Relaxed structures: Ta3WMo2

Films of Ta3WMo2 with (100) faces were cut to different thicknesses. Each has the bulk's composition, and bare surfaces. Indices refer to the conventional cell of the ordered crystal (Cmmm). The in-plane lattice was held at the bulk's, and all atoms relaxed.

Ta3WMo2 (Cmmm), relaxed in PBEsol:
{"group": "Cmmm", "cell": {"a": 4.598, "b": 9.592, "c": 4.461}, "sites": [["Mo", "4i", 0, 0.3333, 0], ["Ta", "2c", 0, 0.5, 0.5], ["Ta", "4j", 0, 0.167, 0.5], ["W", "2a", 0, 0, 0]]}

Ta3WMo2 (Cmmm), relaxed in r2SCAN+SOC:
{"group": "Cmmm", "cell": {"a": 4.639, "b": 9.656, "c": 4.475}, "sites": [["Mo", "4i", 0, 0.3332, 0], ["Ta", "2c", 0, 0.5, 0.5], ["Ta", "4j", 0, 0.167, 0.5], ["W", "2a", 0, 0, 0]]}

The (100) surface of Ta3WMo2 (Cmmm), 4.6 Å film, relaxed in r2SCAN:
12
Lattice="9.6525 0 0 0 4.4742 0 0 0 15.2989" pbc="T T F"
Ta 0 2.237 6.486
Ta 3.227 2.237 6.502
Ta 6.425 2.237 6.502
Mo 1.62 0 6.627
Mo 8.033 0 6.627
W 4.826 0 6.701
W 0 0 8.598
Mo 3.207 0 8.671
Mo 6.446 0 8.671
Ta 1.599 2.237 8.797
Ta 4.826 2.237 8.813
Ta 8.053 2.237 8.797

The (100) surface of Ta3WMo2 (Cmmm), 4.6 Å film, relaxed in PBEsol:
12
Lattice="9.5924 0 0 0 4.4614 0 0 0 15.2989" pbc="T T F"
Ta 0 2.231 6.497
Ta 3.205 2.231 6.511
Ta 6.387 2.231 6.511
Mo 1.608 0 6.643
Mo 7.984 0 6.643
W 4.796 0 6.694
W 0 0 8.605
Mo 3.188 0 8.656
Mo 6.404 0 8.656
Ta 1.591 2.231 8.788
Ta 4.796 2.231 8.802
Ta 8.002 2.231 8.788

The (100) surface of Ta3WMo2 (Cmmm), 4.6 Å film, relaxed in r2SCAN+SOC:
12
Lattice="9.6558 0 0 0 4.4755 0 0 0 15.2989" pbc="T T F"
Ta 0 2.238 6.488
Ta 3.229 2.238 6.499
Ta 6.427 2.238 6.499
Mo 1.626 0 6.624
Mo 8.03 0 6.624
W 4.828 0 6.71
W 0 0 8.589
Mo 3.202 0 8.675
Mo 6.454 0 8.675
Ta 1.599 2.238 8.8
Ta 4.828 2.238 8.811
Ta 8.057 2.238 8.8

The (100) surface of Ta3WMo2 (Cmmm), 6.9 Å film, relaxed in r2SCAN:
18
Lattice="9.6525 0 0 0 4.4742 0 0 0 17.5978" pbc="T T F"
Ta 3.221 2.237 6.449
Ta 6.431 2.237 6.449
Ta 0 2.237 6.494
Mo 1.61 0 6.581
W 4.826 0 6.628
Mo 8.043 0 6.581
W 0 0 8.799
Mo 3.221 0 8.799
Mo 6.432 0 8.799
Ta 1.617 2.237 8.799
Ta 4.826 2.237 8.799
Ta 8.035 2.237 8.799
Mo 1.61 0 11.017
W 4.826 0 10.97
Mo 8.043 0 11.017
Ta 0 2.237 11.104
Ta 3.221 2.237 11.149
Ta 6.431 2.237 11.149

The (100) surface of Ta3WMo2 (Cmmm), 6.9 Å film, relaxed in PBEsol:
18
Lattice="9.5924 0 0 0 4.4614 0 0 0 17.5978" pbc="T T F"
Ta 0 2.231 6.507
Ta 3.201 2.231 6.474
Ta 6.391 2.231 6.474
Mo 1.599 0 6.606
W 4.796 0 6.635
Mo 7.994 0 6.606
W 0 0 8.799
Mo 3.201 0 8.799
Mo 6.391 0 8.799
Ta 1.608 2.231 8.799
Ta 4.796 2.231 8.799
Ta 7.984 2.231 8.799
Mo 1.599 0 10.992
W 4.796 0 10.962
Mo 7.994 0 10.992
Ta 0 2.231 11.09
Ta 3.201 2.231 11.124
Ta 6.391 2.231 11.124

The (100) surface of Ta3WMo2 (Cmmm), 6.9 Å film, relaxed in r2SCAN+SOC:
18
Lattice="9.6558 0 0 0 4.4755 0 0 0 17.5978" pbc="T T F"
Ta 3.222 2.238 6.444
Ta 6.433 2.238 6.444
Ta 0 2.238 6.492
Mo 1.612 0 6.589
W 4.828 0 6.638
Mo 8.044 0 6.589
W 0 0 8.799
Mo 3.219 0 8.799
Mo 6.437 0 8.799
Ta 1.618 2.238 8.799
Ta 4.828 2.238 8.799
Ta 8.038 2.238 8.799
Mo 1.612 0 11.009
W 4.828 0 10.96
Mo 8.044 0 11.009
Ta 0 2.238 11.106
Ta 3.222 2.238 11.154
Ta 6.433 2.238 11.154

The (100) surface of Ta3WMo2 (Cmmm), 9.2 Å film, relaxed in r2SCAN:
24
Lattice="9.6525 0 0 0 4.4742 0 0 0 19.8967" pbc="T T F"
Ta 0 2.237 6.48
Ta 3.222 2.237 6.455
Ta 6.431 2.237 6.455
Mo 1.607 0 6.603
Mo 8.045 0 6.603
W 4.826 0 6.667
W 0 0 8.78
Mo 3.22 0 8.798
Mo 6.432 0 8.798
Ta 1.619 2.237 8.77
Ta 4.826 2.237 8.791
Ta 8.034 2.237 8.77
Mo 1.606 0 11.099
W 4.826 0 11.116
Mo 8.046 0 11.099
Ta 0 2.237 11.106
Ta 3.208 2.237 11.127
Ta 6.445 2.237 11.127
W 0 0 13.23
Mo 3.219 0 13.294
Mo 6.434 0 13.294
Ta 1.604 2.237 13.442
Ta 4.826 2.237 13.417
Ta 8.048 2.237 13.442

The (100) surface of Ta3WMo2 (Cmmm), 9.2 Å film, relaxed in PBEsol:
24
Lattice="9.5924 0 0 0 4.4614 0 0 0 19.8967" pbc="T T F"
Ta 0 2.231 6.507
Ta 3.201 2.231 6.486
Ta 6.391 2.231 6.486
Mo 1.598 0 6.631
Mo 7.995 0 6.631
W 4.796 0 6.678
W 0 0 8.792
Mo 3.2 0 8.803
Mo 6.392 0 8.803
Ta 1.608 2.231 8.782
Ta 4.796 2.231 8.798
Ta 7.985 2.231 8.782
Mo 1.596 0 11.094
W 4.796 0 11.105
Mo 7.996 0 11.094
Ta 0 2.231 11.098
Ta 3.188 2.231 11.115
Ta 6.404 2.231 11.115
W 0 0 13.219
Mo 3.198 0 13.265
Mo 6.394 0 13.265
Ta 1.595 2.231 13.411
Ta 4.796 2.231 13.39
Ta 7.998 2.231 13.411

The (100) surface of Ta3WMo2 (Cmmm), 9.2 Å film, relaxed in r2SCAN+SOC:
24
Lattice="9.6558 0 0 0 4.4755 0 0 0 19.8967" pbc="T T F"
Ta 0 2.238 6.484
Ta 3.224 2.238 6.455
Ta 6.432 2.238 6.455
Mo 1.61 0 6.606
Mo 8.046 0 6.606
W 4.828 0 6.669
W 0 0 8.781
Mo 3.22 0 8.797
Mo 6.436 0 8.797
Ta 1.619 2.238 8.771
Ta 4.828 2.238 8.79
Ta 8.037 2.238 8.771
Mo 1.608 0 11.099
W 4.828 0 11.116
Mo 8.048 0 11.099
Ta 0 2.238 11.106
Ta 3.209 2.238 11.126
Ta 6.447 2.238 11.126
W 0 0 13.228
Mo 3.218 0 13.29
Mo 6.437 0 13.29
Ta 1.604 2.238 13.442
Ta 4.828 2.238 13.413
Ta 8.052 2.238 13.442

The (100) surface of Ta3WMo2 (Cmmm), 11.5 Å film, relaxed in r2SCAN:
30
Lattice="9.6525 0 0 0 4.4742 0 0 0 22.1956" pbc="T T F"
Ta 3.221 2.237 6.447
Ta 6.432 2.237 6.447
Ta 0 2.237 6.475
Mo 1.609 0 6.588
W 4.826 0 6.639
Mo 8.044 0 6.588
W 0 0 8.789
Mo 3.218 0 8.789
Mo 6.435 0 8.789
Ta 1.615 2.237 8.766
Ta 4.826 2.237 8.776
Ta 8.038 2.237 8.766
Mo 1.61 0 11.098
W 4.826 0 11.098
Mo 8.043 0 11.098
Ta 0 2.237 11.098
Ta 3.21 2.237 11.098
Ta 6.442 2.237 11.098
W 0 0 13.407
Mo 3.218 0 13.407
Mo 6.435 0 13.407
Ta 1.615 2.237 13.429
Ta 4.826 2.237 13.419
Ta 8.038 2.237 13.429
Mo 1.609 0 15.607
W 4.826 0 15.557
Mo 8.044 0 15.607
Ta 0 2.237 15.721
Ta 3.221 2.237 15.749
Ta 6.432 2.237 15.749

The (100) surface of Ta3WMo2 (Cmmm), 11.5 Å film, relaxed in PBEsol:
30
Lattice="9.5924 0 0 0 4.4614 0 0 0 22.1956" pbc="T T F"
Ta 0 2.231 6.517
Ta 3.199 2.231 6.492
Ta 6.393 2.231 6.492
Mo 1.599 0 6.633
Mo 7.993 0 6.633
W 4.796 0 6.672
W 0 0 8.807
Mo 3.198 0 8.804
Mo 6.394 0 8.804
Ta 1.605 2.231 8.788
Ta 4.796 2.231 8.796
Ta 7.987 2.231 8.788
Mo 1.6 0 11.098
W 4.796 0 11.098
Mo 7.993 0 11.098
Ta 0 2.231 11.098
Ta 3.191 2.231 11.098
Ta 6.402 2.231 11.098
W 0 0 13.389
Mo 3.198 0 13.391
Mo 6.394 0 13.391
Ta 1.605 2.231 13.408
Ta 4.796 2.231 13.4
Ta 7.987 2.231 13.408
W 4.796 0 15.524
Mo 1.599 0 15.563
Mo 7.993 0 15.563
Ta 0 2.231 15.679
Ta 3.199 2.231 15.703
Ta 6.393 2.231 15.703

The (100) surface of Ta3WMo2 (Cmmm), 11.5 Å film, relaxed in r2SCAN+SOC:
30
Lattice="9.6558 0 0 0 4.4755 0 0 0 22.1956" pbc="T T F"
Ta 3.222 2.238 6.445
Ta 6.434 2.238 6.445
Ta 0 2.238 6.478
Mo 1.611 0 6.59
W 4.828 0 6.643
Mo 8.045 0 6.59
W 0 0 8.789
Mo 3.217 0 8.79
Mo 6.438 0 8.79
Ta 1.616 2.238 8.768
Ta 4.828 2.238 8.776
Ta 8.04 2.238 8.768
Mo 1.61 0 11.098
W 4.828 0 11.098
Mo 8.046 0 11.098
Ta 0 2.238 11.098
Ta 3.211 2.238 11.098
Ta 6.445 2.238 11.098
W 0 0 13.406
Mo 3.217 0 13.405
Mo 6.438 0 13.405
Ta 1.616 2.238 13.428
Ta 4.828 2.238 13.419
Ta 8.04 2.238 13.428
Mo 1.611 0 15.605
W 4.828 0 15.552
Mo 8.045 0 15.605
Ta 0 2.238 15.717
Ta 3.222 2.238 15.75
Ta 6.434 2.238 15.75
